NbReSTe3 (P3m1)

NbReSTe3 was modelled from MoReSTe3 (P3m1; itself made from MoTe2 by substitution) by replacing Mo by Nb.

How was it computed?
r2SCAN+rVV10: meta-GGA DFT (VASP), gave the structure
rev-vdW-DF2: plane-wave DFT (VASP), relaxed for itself

Computing times, on virtual CPUs of a shared Intel Xeon server
Method | k-points | One run
r2SCAN+rVV10 (VASP) | 12×12×3 | 5.2 min on 2 CPUs
rev-vdW-DF2 (VASP) | 12×12×3 | 2.5 min on 1 CPU
One run is the wall time to compute the 6-atom cell from scratch, at fixed geometry with those k-points, plus any analysis of its bands, orbitals and charges, which differs between methods.

A machine-learned potential finds that this structure, once disturbed, distorts and gains at least 25 meV per atom. The formation energy's elemental references include the S8 molecule.

What does the calculation predict?
Method | Formation energy (eV/atom) | Volume per atom (Å³)
r2SCAN+rVV10 | −0.268 | 24.30
rev-vdW-DF2 | −0.224 | 23.83

It has no band gap in r2SCAN+rVV10.

Where are the atoms?
data_NbReSTe3
_symmetry_space_group_name_H-M 'P3m1'
_symmetry_Int_Tables_number 156
_cell_length_a 3.553
_cell_length_b 3.553
_cell_length_c 13.338
_cell_angle_alpha 90
_cell_angle_beta 90
_cell_angle_gamma 120
loop_
_atom_site_label
_atom_site_fract_x
_atom_site_fract_y
_atom_site_fract_z
S1 0.6667 0.3333 0.3638
Nb1 0.6667 0.3333 0.7456
Te1 0.3333 0.6667 0.605
Te2 0.6667 0.3333 0.1339
Te3 0.3333 0.6667 0.8858
Re1 0.3333 0.6667 0.2659

Nb has 6 Te at 2.78 Å; Re has 3 S at 2.43 and 3 Te at 2.70 Å.